Relaxed structures: NbMnIrAl

In NbMnIrAl, every Ir atom was replaced by Ni, Rh or Pt. Each began in the structure of NbMnIrAl, and the atoms and the lattice relaxed within its symmetry.

NbMnIrAl (F-43m), relaxed in r2SCAN (our DFT code):
{"group": "F-43m", "cell": {"a": 6.087}, "sites": [["Al", "4b", 0, 0, 0.5], ["Ir", "4d", 0.25, 0.25, 0.75], ["Mn", "4c", 0.25, 0.25, 0.25], ["Nb", "4a", 0, 0, 0]]}

NbMnIrAl (F-43m), relaxed in LDA (VASP):
{"group": "F-43m", "cell": {"a": 6.037}, "sites": [["Al", "4b", 0, 0, 0.5], ["Ir", "4d", 0.25, 0.25, 0.75], ["Mn", "4c", 0.25, 0.25, 0.25], ["Nb", "4a", 0, 0, 0]]}

NbMnIrAl (F-43m), relaxed in r2SCAN+rVV10 (our DFT code):
{"group": "F-43m", "cell": {"a": 6.073}, "sites": [["Al", "4b", 0, 0, 0.5], ["Ir", "4d", 0.25, 0.25, 0.75], ["Mn", "4c", 0.25, 0.25, 0.25], ["Nb", "4a", 0, 0, 0]]}

NbMnIrAl (F-43m), relaxed in OFR2 (VASP):
{"group": "F-43m", "cell": {"a": 6.063}, "sites": [["Al", "4b", 0, 0, 0.5], ["Ir", "4d", 0.25, 0.25, 0.75], ["Mn", "4c", 0.25, 0.25, 0.25], ["Nb", "4a", 0, 0, 0]]}

NbMnIrAl (F-43m), relaxed in HSE06 (our DFT code):
{"group": "F-43m", "cell": {"a": 6.073}, "sites": [["Al", "4b", 0, 0, 0.5], ["Ir", "4d", 0.25, 0.25, 0.75], ["Mn", "4c", 0.25, 0.25, 0.25], ["Nb", "4a", 0, 0, 0]]}

NbMnNiAl (F-43m), relaxed in PBEsol (our DFT code):
{"group": "F-43m", "cell": {"a": 5.922}, "sites": [["Al", "4b", 0, 0, 0.5], ["Mn", "4c", 0.25, 0.25, 0.25], ["Nb", "4a", 0, 0, 0], ["Ni", "4d", 0.25, 0.25, 0.75]]}

NbMnNiAl (F-43m), relaxed in LDA (VASP):
{"group": "F-43m", "cell": {"a": 5.888}, "sites": [["Al", "4b", 0, 0, 0.5], ["Mn", "4c", 0.25, 0.25, 0.25], ["Nb", "4a", 0, 0, 0], ["Ni", "4d", 0.25, 0.25, 0.75]]}

NbMnNiAl (F-43m), relaxed in r2SCAN+rVV10 (our DFT code):
{"group": "F-43m", "cell": {"a": 5.937}, "sites": [["Al", "4b", 0, 0, 0.5], ["Mn", "4c", 0.25, 0.25, 0.25], ["Nb", "4a", 0, 0, 0], ["Ni", "4d", 0.25, 0.25, 0.75]]}

NbMnNiAl (F-43m), relaxed in OFR2 (VASP):
{"group": "F-43m", "cell": {"a": 5.928}, "sites": [["Al", "4b", 0, 0, 0.5], ["Mn", "4c", 0.25, 0.25, 0.25], ["Nb", "4a", 0, 0, 0], ["Ni", "4d", 0.25, 0.25, 0.75]]}

NbMnNiAl (F-43m), relaxed in HSE06 (our DFT code) (doubtful: a missing or small moment may come from starting with too little spin, or none):
{"group": "F-43m", "cell": {"a": 5.944}, "sites": [["Al", "4b", 0, 0, 0.5], ["Mn", "4c", 0.25, 0.25, 0.25], ["Nb", "4a", 0, 0, 0], ["Ni", "4d", 0.25, 0.25, 0.75]]}

NbMnRhAl (F-43m), relaxed in PBEsol (our DFT code):
{"group": "F-43m", "cell": {"a": 6.033}, "sites": [["Al", "4b", 0, 0, 0.5], ["Mn", "4c", 0.25, 0.25, 0.25], ["Nb", "4a", 0, 0, 0], ["Rh", "4d", 0.25, 0.25, 0.75]]}

NbMnRhAl (F-43m), relaxed in LDA (VASP):
{"group": "F-43m", "cell": {"a": 6.006}, "sites": [["Al", "4b", 0, 0, 0.5], ["Mn", "4c", 0.25, 0.25, 0.25], ["Nb", "4a", 0, 0, 0], ["Rh", "4d", 0.25, 0.25, 0.75]]}

NbMnRhAl (F-43m), relaxed in r2SCAN+rVV10 (our DFT code):
{"group": "F-43m", "cell": {"a": 6.052}, "sites": [["Al", "4b", 0, 0, 0.5], ["Mn", "4c", 0.25, 0.25, 0.25], ["Nb", "4a", 0, 0, 0], ["Rh", "4d", 0.25, 0.25, 0.75]]}

NbMnRhAl (F-43m), relaxed in OFR2 (VASP):
{"group": "F-43m", "cell": {"a": 6.04}, "sites": [["Al", "4b", 0, 0, 0.5], ["Mn", "4c", 0.25, 0.25, 0.25], ["Nb", "4a", 0, 0, 0], ["Rh", "4d", 0.25, 0.25, 0.75]]}

NbMnRhAl (F-43m), relaxed in HSE06 (our DFT code):
{"group": "F-43m", "cell": {"a": 6.048}, "sites": [["Al", "4b", 0, 0, 0.5], ["Mn", "4c", 0.25, 0.25, 0.25], ["Nb", "4a", 0, 0, 0], ["Rh", "4d", 0.25, 0.25, 0.75]]}

NbMnPtAl (F-43m), spin-polarized, unstable to distortion according to a learned potential, relaxed in PBEsol (our DFT code):
{"group": "F-43m", "cell": {"a": 6.123}, "sites": [["Al", "4b", 0, 0, 0.5], ["Mn", "4c", 0.25, 0.25, 0.25], ["Nb", "4a", 0, 0, 0], ["Pt", "4d", 0.25, 0.25, 0.75]]}

NbMnPtAl (F-43m), spin-polarized, unstable to distortion according to a learned potential, relaxed in LDA (VASP):
{"group": "F-43m", "cell": {"a": 6.093}, "sites": [["Al", "4b", 0, 0, 0.5], ["Mn", "4c", 0.25, 0.25, 0.25], ["Nb", "4a", 0, 0, 0], ["Pt", "4d", 0.25, 0.25, 0.75]]}

NbMnPtAl (F-43m), spin-polarized, unstable to distortion according to a learned potential, relaxed in r2SCAN+rVV10 (our DFT code):
{"group": "F-43m", "cell": {"a": 6.263}, "sites": [["Al", "4b", 0, 0, 0.5], ["Mn", "4c", 0.25, 0.25, 0.25], ["Nb", "4a", 0, 0, 0], ["Pt", "4d", 0.25, 0.25, 0.75]]}

NbMnPtAl (F-43m), spin-polarized, unstable to distortion according to a learned potential, relaxed in OFR2 (VASP):
{"group": "F-43m", "cell": {"a": 6.135}, "sites": [["Al", "4b", 0, 0, 0.5], ["Mn", "4c", 0.25, 0.25, 0.25], ["Nb", "4a", 0, 0, 0], ["Pt", "4d", 0.25, 0.25, 0.75]]}

NbMnPtAl (F-43m), spin-polarized, unstable to distortion according to a learned potential, relaxed in HSE06 (our DFT code):
{"group": "F-43m", "cell": {"a": 6.335}, "sites": [["Al", "4b", 0, 0, 0.5], ["Mn", "4c", 0.25, 0.25, 0.25], ["Nb", "4a", 0, 0, 0], ["Pt", "4d", 0.25, 0.25, 0.75]]}

NbMnNiAl (F-43m), held on the lattice of NbMnIrAl, spin-polarized, relaxed in r2SCAN (our DFT code):
{"group": "F-43m", "cell": {"a": 6.087}, "sites": [["Al", "4b", 0, 0, 0.5], ["Mn", "4c", 0.25, 0.25, 0.25], ["Nb", "4a", 0, 0, 0], ["Ni", "4d", 0.25, 0.25, 0.75]]}

NbMnNiAl (F-43m), held on the lattice of NbMnIrAl, spin-polarized, relaxed in PBEsol (our DFT code):
{"group": "F-43m", "cell": {"a": 6.056}, "sites": [["Al", "4b", 0, 0, 0.5], ["Mn", "4c", 0.25, 0.25, 0.25], ["Nb", "4a", 0, 0, 0], ["Ni", "4d", 0.25, 0.25, 0.75]]}

NbMnNiAl (F-43m), held on the lattice of NbMnIrAl, spin-polarized, relaxed in LDA (VASP):
{"group": "F-43m", "cell": {"a": 6.037}, "sites": [["Al", "4b", 0, 0, 0.5], ["Mn", "4c", 0.25, 0.25, 0.25], ["Nb", "4a", 0, 0, 0], ["Ni", "4d", 0.25, 0.25, 0.75]]}

NbMnNiAl (F-43m), held on the lattice of NbMnIrAl, spin-polarized, relaxed in r2SCAN+rVV10 (our DFT code):
{"group": "F-43m", "cell": {"a": 6.073}, "sites": [["Al", "4b", 0, 0, 0.5], ["Mn", "4c", 0.25, 0.25, 0.25], ["Nb", "4a", 0, 0, 0], ["Ni", "4d", 0.25, 0.25, 0.75]]}

NbMnNiAl (F-43m), held on the lattice of NbMnIrAl, spin-polarized, relaxed in HSE06 (our DFT code):
{"group": "F-43m", "cell": {"a": 6.073}, "sites": [["Al", "4b", 0, 0, 0.5], ["Mn", "4c", 0.25, 0.25, 0.25], ["Nb", "4a", 0, 0, 0], ["Ni", "4d", 0.25, 0.25, 0.75]]}
